Relaxed structures: CdPO3

A uniaxial stress strained CdPO3 along [0001]. Positive strain is tensile. Indices refer to the conventional cell of the ordered crystal (R3). The atoms and the rest of the lattice relaxed, so that the only stress is the imposed one.

CdPO3 (R3), relaxed in PBEsol (Quantum ESPRESSO):
{"group": "R3", "cell": {"a": 5.584, "c": 18.414}, "sites": [["Cd", "3a", 0, 0, 0.3598], ["Cd", "3a", 0, 0, 0.5546], ["O", "9b", 0.02, 0.2629, 0.2568], ["O", "9b", 0.1536, 0.7943, 0.4419], ["P", "3a", 0, 0, 0.2136], ["P", "3a", 0, 0, 0.7771]]}

CdPO3 (R3), -1.2% uniaxial strain along [0001], relaxed in PBEsol (Quantum ESPRESSO):
{"group": "R3", "cell": {"a": 5.594, "c": 18.197}, "sites": [["Cd", "3a", 0, 0, 0.4447], ["Cd", "3a", 0, 0, 0.6399], ["O", "9b", 0.0268, 0.5416, 0.8911], ["O", "9b", 0.0902, 0.4047, 0.4104], ["P", "3a", 0, 0, 0.2223], ["P", "3a", 0, 0, 0.7877]]}

CdPO3 (R3), +1.2% uniaxial strain along [0001], relaxed in PBEsol (Quantum ESPRESSO):
{"group": "R3", "cell": {"a": 5.573, "c": 18.639}, "sites": [["Cd", "3a", 0, 0, 0.3595], ["Cd", "3a", 0, 0, 0.5538], ["O", "9b", 0.0211, 0.2638, 0.2573], ["O", "9b", 0.1554, 0.797, 0.4415], ["P", "3a", 0, 0, 0.2148], ["P", "3a", 0, 0, 0.7765]]}

CdPO3 (R3), +2.4% uniaxial strain along [0001], relaxed in PBEsol (Quantum ESPRESSO):
{"group": "R3", "cell": {"a": 5.561, "c": 18.86}, "sites": [["Cd", "3a", 0, 0, 0.3592], ["Cd", "3a", 0, 0, 0.5531], ["O", "9b", 0.0219, 0.2647, 0.2578], ["O", "9b", 0.1562, 0.7986, 0.4411], ["P", "3a", 0, 0, 0.216], ["P", "3a", 0, 0, 0.776]]}

CdPO3 (R3), +2.4% uniaxial strain along [0001], other dimensions held, relaxed in PBEsol (Quantum ESPRESSO):
{"group": "R3", "cell": {"a": 5.582, "c": 18.86}, "sites": [["Cd", "3a", 0, 0, 0.4465], ["Cd", "3a", 0, 0, 0.6406], ["O", "9b", 0.0253, 0.5342, 0.8925], ["O", "9b", 0.0933, 0.4016, 0.4087], ["P", "3a", 0, 0, 0.2245], ["P", "3a", 0, 0, 0.7839]]}
